Tetragonal Na2Al2SiAs from first principles

This crystal was built from Na2Al2SiGe (P4mm; itself made from NaAlSi by substitution) by replacing Ge by As.

How was it computed?
The geometry is from PBE (VASP, 500 eV cutoff) under symmetry constraints. Values from the machine-learned potential PET-OMat-S follow a separate relaxation.

Computing times, on virtual CPUs of a shared server
Method | k-points | One run
PBE (VASP) | 8×8×5 | 2.9 min on 1 CPU
revTPSS (VASP) | 8×8×5 | 5.7 min on 1 CPU
PET-OMat-S | n/a | 1.9 s on 1 CPU
One run is the wall time to compute the 6-atom cell from scratch, at fixed geometry with those k-points, plus any analysis of its bands, orbitals and charges, which differs between methods.

The density of states is a broadened average over interpolated bands, and can be 20% or more from the value at the Fermi level itself. In a related crystal, the density of states at E_F still moved on a denser k-mesh.

Where are the atoms?
The crystal is tetragonal (P4mm). Its primitive cell in POSCAR format:
Na2Al2SiAs
1.0
4.2658 0 0
0 4.2658 0
0 0 7.1842
Na Al Si As
2 2 1 1
Direct
0.5 0.5 0.6404
0 0 0.3625
0 0.5 0.993
0.5 0 0.993
0 0 0.7984
0.5 0.5 0.2127

What does the calculation predict?
Property | PBE | PET-OMat-S
Formation energy (eV/atom) | −0.207 | −0.213
Volume per atom (Å³) | 21.79 | 21.90
Bulk modulus (GPa) | n/a | 34
Density of states at E_F (states/eV per atom) | 0.29 | n/a

It has no band gap in PBE. Local-orbital PBE in the program CP2K has no result, as it failed a test of convergence.

What is known of its stability?
At 0 K, PET-OMat-S finds no imaginary vibration in a supercell of 24 atoms.